Relaxed structures: AlB3N3As

In AlB3N3As, one N atom in 12 (site 3 of 3) was replaced by C, O or S. All runs used one cell of 32 atoms, in which the atoms and the lattice relaxed.

AlB3N3As (Pm), relaxed in r2SCAN:
{"group": "Pm", "cell": {"a": 5.016, "b": 2.691, "c": 6.1, "beta": 103.35}, "sites": [["Al", "1a", 0.0486, 0, 0.0289], ["As", "1a", 0.8388, 0, 0.6271], ["B", "1a", 0.4271, 0, 0.5425], ["B", "1b", 0.5734, 0.5, 0.1076], ["B", "1b", 0.9926, 0.5, 0.4257], ["N", "1a", 0.4351, 0, 0.083], ["N", "1b", 0.2989, 0.5, 0.5134], ["N", "1b", 0.8855, 0.5, 0.1717]]}

C substituting for N (site 3 of 3) in AlB3N3As (Pm), 1 in 12, relaxed in r2SCAN:
32
Lattice="4.5227 0 5.2996 1.5463 -5.3877 -4.804 1.5463 5.3877 -4.804" pbc="T T T"
Al 3.193 -0.008 -9.337
N 2.884 0.005 -7.464
B 2.855 -1.347 -6.792
B 2.85 1.352 -6.799
N 2.786 -1.347 -5.264
As 5.606 0.043 -5.269
N 2.777 1.365 -5.266
Al 1.682 -2.702 -4.55
B 4.188 -1.347 -4.637
Al 1.682 0.008 -4.55
B 4.15 1.364 -4.61
Al 1.647 2.701 -4.533
N 4.193 -4.006 -3.112
N 4.211 -1.347 -3.126
N 4.193 1.313 -3.112
C 4.171 4.041 -3.105
N 1.382 -2.698 -2.685
N 1.382 0.004 -2.685
N 1.338 2.689 -2.66
B 4.192 -2.682 -2.493
B 4.192 -0.011 -2.493
B 4.176 2.665 -2.473
B 1.289 -1.347 -2.026
B 1.304 1.341 -1.995
As 4.08 -2.649 -0.474
N 1.181 -1.347 -0.515
As 4.08 -0.045 -0.474
N 1.231 1.329 -0.462
As 4.06 2.65 -0.465
B 2.517 -1.347 0.169
B 2.604 1.329 0.193
B 2.63 0.029 2.331

C substituting for N (site 3 of 3) in AlB3N3As (Pm), 1 in 12, relaxed in PBEsol:
32
Lattice="4.4907 0 5.3043 1.5434 -5.3866 -4.8152 1.5434 5.3866 -4.8152" pbc="T T T"
Al 3.195 -0.008 -9.342
N 2.882 0.004 -7.468
B 2.849 -1.347 -6.803
B 2.842 1.351 -6.809
N 2.776 -1.347 -5.278
As 5.586 0.032 -5.297
N 2.765 1.36 -5.281
Al 1.665 -2.699 -4.55
B 4.159 -1.347 -4.649
Al 1.665 0.005 -4.55
B 4.129 1.354 -4.628
Al 1.651 2.701 -4.526
N 4.18 -4.004 -3.129
N 4.196 -1.347 -3.14
N 4.18 1.311 -3.129
C 4.161 4.04 -3.126
N 1.379 -2.699 -2.68
N 1.379 0.005 -2.68
N 1.338 2.69 -2.653
B 4.168 -2.682 -2.508
B 4.168 -0.012 -2.508
B 4.158 2.662 -2.496
B 1.283 -1.347 -2.028
B 1.298 1.342 -1.994
As 4.044 -2.663 -0.489
N 1.177 -1.347 -0.521
As 4.044 -0.03 -0.489
N 1.222 1.334 -0.466
As 4.042 2.661 -0.482
B 2.516 -1.347 0.153
B 2.586 1.34 0.187
B 2.614 0.032 2.319

O substituting for N (site 3 of 3) in AlB3N3As (Pm), 1 in 12, relaxed in r2SCAN:
32
Lattice="4.5355 0 5.2385 1.5475 -5.4137 -4.7465 1.5475 5.4137 -4.7465" pbc="T T T"
Al 3.19 0.008 -9.259
N 2.954 -0.002 -7.39
B 2.868 -1.353 -6.722
B 2.869 1.352 -6.719
N 2.75 -1.353 -5.206
As 5.601 -0.017 -5.201
N 2.763 1.348 -5.203
B 4.13 -1.353 -4.578
B 4.148 1.35 -4.586
Al 1.639 -2.705 -4.503
Al 1.639 -0.002 -4.503
Al 1.642 2.699 -4.512
N 4.219 -4.055 -3.075
N 4.215 -1.353 -3.074
N 4.219 1.348 -3.075
O 4.209 4.06 -3.09
N 1.382 -2.706 -2.633
N 1.382 -0.001 -2.633
N 1.407 2.709 -2.643
B 4.19 -2.694 -2.448
B 4.19 -0.013 -2.448
B 4.185 2.646 -2.43
B 1.319 -1.353 -1.965
B 1.322 1.354 -1.973
N 1.215 1.359 -0.456
As 4.054 2.724 -0.454
As 4.046 -2.716 -0.445
N 1.222 -1.353 -0.435
As 4.046 0.01 -0.445
B 2.622 -1.353 0.124
B 2.601 1.357 0.16
B 2.637 0.061 2.317

O substituting for N (site 3 of 3) in AlB3N3As (Pm), 1 in 12, relaxed in PBEsol:
32
Lattice="4.519 0 5.2481 1.5483 -5.3968 -4.7607 1.5483 5.3968 -4.7607" pbc="T T T"
Al 3.185 0.009 -9.271
N 2.962 -0.002 -7.399
B 2.873 -1.349 -6.737
B 2.87 1.349 -6.735
N 2.749 -1.349 -5.22
As 5.595 -0.02 -5.236
N 2.76 1.344 -5.218
B 4.112 -1.349 -4.591
B 4.129 1.344 -4.603
Al 1.637 -2.697 -4.499
Al 1.637 -0.001 -4.499
Al 1.637 2.689 -4.51
N 4.217 -4.046 -3.096
N 4.213 -1.349 -3.091
N 4.217 1.347 -3.096
O 4.208 4.048 -3.115
N 1.385 -2.698 -2.628
N 1.385 -0.001 -2.628
N 1.414 2.7 -2.638
B 4.184 -2.69 -2.47
B 4.184 -0.008 -2.47
B 4.172 2.651 -2.457
B 1.314 -1.349 -1.965
B 1.322 1.35 -1.975
As 4.045 -2.711 -0.463
As 4.045 0.013 -0.463
N 1.211 1.354 -0.457
As 4.047 2.719 -0.476
N 1.216 -1.349 -0.434
B 2.605 -1.349 0.119
B 2.581 1.355 0.158
B 2.623 0.047 2.304

S substituting for N (site 3 of 3) in AlB3N3As (Pm), 1 in 12, relaxed in r2SCAN:
32
Lattice="4.496 0 5.2719 1.577 -5.524 -4.8119 1.577 5.524 -4.8119" pbc="T T T"
Al 3.276 0.01 -9.37
N 2.976 -0.002 -7.489
B 2.893 -1.381 -6.824
B 2.903 1.384 -6.824
N 2.769 -1.381 -5.298
N 2.788 1.381 -5.291
As 5.604 0.025 -5.231
B 4.161 -1.381 -4.669
Al 1.682 -2.764 -4.577
Al 1.682 0.002 -4.577
B 4.18 1.366 -4.634
Al 1.699 2.752 -4.558
N 4.216 -1.381 -3.155
N 4.212 -4.031 -3.122
N 4.212 1.269 -3.122
N 1.412 -2.769 -2.693
N 1.412 0.007 -2.693
N 1.399 2.764 -2.677
B 4.19 -2.702 -2.515
B 4.19 -0.06 -2.515
B 4.18 2.495 -2.367
B 1.305 -1.381 -2.047
B 1.326 1.378 -2.012
As 4.028 -2.779 -0.511
N 1.156 -1.381 -0.526
As 4.028 0.017 -0.511
N 1.211 1.381 -0.479
As 4.027 2.737 -0.42
B 2.61 -1.381 -0.083
B 2.603 1.396 0.178
S 2.915 -1.381 1.716
B 2.603 0.267 2.445

S substituting for N (site 3 of 3) in AlB3N3As (Pm), 1 in 12, relaxed in PBEsol:
32
Lattice="4.4608 0 5.2658 1.5829 -5.5162 -4.822 1.5829 5.5162 -4.822" pbc="T T T"
Al 3.288 0.01 -9.377
N 2.996 -0.003 -7.494
B 2.902 -1.379 -6.837
B 2.913 1.382 -6.836
N 2.769 -1.379 -5.315
As 5.586 0.022 -5.262
N 2.783 1.376 -5.307
B 4.146 -1.379 -4.688
B 4.163 1.366 -4.655
Al 1.682 -2.756 -4.572
Al 1.682 -0.002 -4.572
Al 1.705 2.748 -4.555
N 4.21 -1.379 -3.178
N 4.202 -4.029 -3.146
N 4.202 1.27 -3.146
N 1.424 -2.765 -2.683
N 1.424 0.007 -2.683
N 1.413 2.761 -2.672
B 4.172 -2.699 -2.539
B 4.172 -0.059 -2.539
B 4.139 2.497 -2.395
B 1.314 -1.379 -2.045
B 1.33 1.376 -2.014
As 4.009 -2.78 -0.535
N 1.152 -1.379 -0.523
As 4.009 0.022 -0.535
N 1.201 1.382 -0.485
As 4.003 2.736 -0.44
B 2.596 -1.379 -0.09
B 2.58 1.392 0.167
S 2.956 -1.379 1.705
B 2.556 0.261 2.427
